Relaxed structures: CdZn4SeTe4

In CdZn4SeTe4, every Zn atom was replaced by Mg or Hg. Each began in the structure of CdZn4SeTe4, and the atoms and the lattice relaxed within its symmetry.

CdZn4SeTe4 (R-3m), unstable to distortion according to a learned potential, relaxed in PBEsol (VASP):
{"group": "R-3m", "cell": {"a": 3.952, "c": 50.146}, "sites": [["Cd", "3b", 0, 0, 0.5], ["Se", "3a", 0, 0, 0], ["Te", "6c", 0, 0, 0.2047], ["Te", "6c", 0, 0, 0.3963], ["Zn", "6c", 0, 0, 0.0956], ["Zn", "6c", 0, 0, 0.3048]]}

CdZn4SeTe4 (R-3m), unstable to distortion according to a learned potential, relaxed in LDA (CP2K):
{"group": "R-3m", "cell": {"a": 3.937, "c": 49.691}, "sites": [["Cd", "3b", 0, 0, 0.5], ["Se", "3a", 0, 0, 0], ["Te", "6c", 0, 0, 0.2047], ["Te", "6c", 0, 0, 0.3962], ["Zn", "6c", 0, 0, 0.0955], ["Zn", "6c", 0, 0, 0.3048]]}

CdMg4SeTe4 (R-3m), relaxed in LDA (CP2K):
{"group": "R-3m", "cell": {"a": 4.127, "c": 50.723}, "sites": [["Cd", "3b", 0, 0, 0.5], ["Mg", "6c", 0, 0, 0.0976], ["Mg", "6c", 0, 0, 0.3036], ["Se", "3a", 0, 0, 0], ["Te", "6c", 0, 0, 0.2015], ["Te", "6c", 0, 0, 0.3971]]}

CdHg4SeTe4 (R-3m), unstable to distortion according to a learned potential, relaxed in PBEsol (VASP):
{"group": "R-3m", "cell": {"a": 4.191, "c": 51.92}, "sites": [["Cd", "3b", 0, 0, 0.5], ["Hg", "6c", 0, 0, 0.0982], ["Hg", "6c", 0, 0, 0.3031], ["Se", "3a", 0, 0, 0], ["Te", "6c", 0, 0, 0.2002], ["Te", "6c", 0, 0, 0.3979]]}

CdHg4SeTe4 (R-3m), unstable to distortion according to a learned potential, relaxed in LDA (CP2K):
{"group": "R-3m", "cell": {"a": 4.169, "c": 51.463}, "sites": [["Cd", "3b", 0, 0, 0.5], ["Hg", "6c", 0, 0, 0.0981], ["Hg", "6c", 0, 0, 0.3033], ["Se", "3a", 0, 0, 0], ["Te", "6c", 0, 0, 0.2003], ["Te", "6c", 0, 0, 0.3977]]}
